Trigonal MgAlInGeO6 from first principles

MgAlInGeO6 was built from MgIn2SnO6 (R3) by replacing 50% of the In by Al in an ordered pattern, then replacing Sn by Ge.

HSE06: hybrid DFT (VASP), gave the structure
r2SCAN: meta-GGA DFT (VASP), relaxed for itself
RPA@r2SCAN: random-phase approximation (VASP), at the HSE06 geometry

Computing times, on virtual CPUs of a shared AMD EPYC server
Method | k-points | One run
HSE06 (VASP) | 3×3×3 | 6.6 min on 4 CPUs
r2SCAN (VASP) | 6×6×6 | 3.2 min on 1 CPU
r2SCAN+rVV10 (VASP) | 6×6×6 | 3.3 min on 2 CPUs
MVS (VASP) | 6×6×6 | 2.7 min on 1 CPU
PBE0 (VASP) | 3×3×3 | 3.5 min on 6 CPUs
RPA@r2SCAN (VASP) | n/a | 37 min on 16 CPUs
HSE06+BSE (VASP) | 6×6×6 | 15 min on 16 CPUs
One run is the wall time to compute the 10-atom cell from scratch, at fixed geometry with those k-points, plus any analysis of its bands, orbitals and charges, which differs between methods. Semilocal runs correct the energies, forces and stresses of HSE06 (VASP) for a coarse k-mesh, and a single run's time leaves them out. The time of a method with +BSE in its name includes its semilocal bands and screening, but not the run whose gap it borrows. The RPA's time for a cell covers about twenty starts of its program, on the primitive cell and several k-meshes, which count as one run.

The RPA's numerical error is about 5 meV per atom in a crystal with a clear gap and 15 in one without, or at times three times that, so it doesn't resolve smaller differences. The HSE06 k-mesh is coarse, which can put its gap about 0.05 eV off.

Property | Method and value
Band gap (eV) | HSE06 gives 4.95, r2SCAN gives 3.84
Formation energy (eV/atom) | HSE06 gives −2.312, r2SCAN gives −2.478, RPA@r2SCAN gives −2.503
Volume per atom (Å³) | HSE06 gives 10.08, r2SCAN gives 10.11
Harmonic-mean electron mass (m_e) | HSE06 gives 0.316, r2SCAN gives 0.314

In HSE06 the gap is indirect; the conduction edge is mainly O s and In s. Excitons were added by the Bethe-Salpeter equation (HSE06+BSE, in VASP), on r2SCAN bands moved rigidly to the gap of HSE06. The equation's k-mesh and limited bands can put its refractive index 5% off, or 10% near the absorption edge. HSE06's gap is often 1 to 3 eV too narrow in a wide-gap crystal, and about 1 eV in a thin film, which puts the excitons too low by as much, and an index up to 15% too high. In HSE06+BSE, the mean refractive index at 589 nm is 1.94.

At 0 K, the machine-learned potential MACE-MPA-0 finds no imaginary vibration in a supercell of 80 atoms.

The crystal is trigonal (R3). Its primitive cell in POSCAR format:
MgAlInGeO6
1.0
2.5039 1.4456 4.6389
-2.5039 1.4456 4.6389
0 -2.8913 4.6389
O Mg Al In Ge
6 1 1 1 1
Direct
0.0894 0.6975 0.4213
0.6975 0.4213 0.0894
0.4213 0.0894 0.6975
0.6111 0.8481 0.2065
0.8481 0.2065 0.6111
0.2065 0.6111 0.8481
0.0058 0.0058 0.0058
0.7977 0.7977 0.7977
0.2824 0.2824 0.2824
0.4886 0.4886 0.4886